Relaxed structures: In2Ga2S3Se

One point defect at a time was put into In2Ga2S3Se: Ga vacancy (site 2 of 2); S interstitial. The perfect cell has 32 atoms. Its lattice was held, and the atoms relaxed.

A neutral Ga vacancy (site 2 of 2) in In2Ga2S3Se (P3m1), 32-atom cell, spin-polarized, relaxed in PBE+D3(BJ) (GPAW):
{"group": "P3m1", "cell": {"a": 7.529, "c": 15.992}, "sites": [["Ga", "1a", 0, 0, 0.337], ["Ga", "3d", 0.1653, 0.3305, 0.831], ["Ga", "3d", 0.5007, 0.0013, 0.3366], ["In", "1a", 0, 0, 0.1723], ["In", "1c", "2/3", "1/3", 0.7454], ["In", "3d", 0.1618, 0.3236, 0.6669], ["In", "3d", 0.5009, 0.0018, 0.1724], ["S", "1a", 0, 0, 0.5823], ["S", "1a", 0, 0, 0.8975], ["S", "1c", "2/3", "1/3", 0.4021], ["S", "3d", 0.1672, 0.3343, 0.401], ["S", "3d", 0.5118, 0.0235, 0.8717], ["S", "3d", 0.5224, 0.0447, 0.6204], ["Se", "1c", "2/3", "1/3", 0.0815], ["Se", "3d", 0.1671, 0.3342, 0.0831]]}

A neutral S interstitial in In2Ga2S3Se (P3m1), 32-atom cell, relaxed in PBE+D3(BJ) (GPAW):
33
Lattice="7.5288 0 0 -3.7644 6.5202 0 0 0 15.9925" pbc="T T T"
Se 1.695 3.081 1.407
Se 3.597 6.335 1.375
Se 5.428 3.03 1.499
Se -0.156 6.379 1.462
In 1.681 0.915 2.839
In -0.19 4.171 2.829
In 5.519 0.865 2.901
In 3.557 4.19 2.854
Ga 1.722 0.944 5.444
Ga -0.153 4.204 5.431
Ga 5.521 0.923 5.487
Ga 3.6 4.222 5.456
S 1.723 3.117 6.464
S 5.49 3.121 6.453
S -0.158 6.377 6.456
S 3.637 6.376 6.517
S 1.97 1.09 9.35
S 0.032 4.406 9.287
S 5.697 1.118 9.368
S 3.77 4.378 9.353
In -1.831 3.324 10.535
In 1.866 3.281 10.544
In 0.069 0.037 10.587
In 3.833 0.003 10.626
Ga 1.898 3.225 13.141
Ga -1.891 3.375 13.126
Ga 0.134 0.074 13.183
Ga 4.023 0.137 13.236
S 3.705 4.385 14.085
S 2.028 1.132 14.215
S 5.856 1.284 14.183
S 0.885 4.803 14.593
S -1.149 4.588 14.905
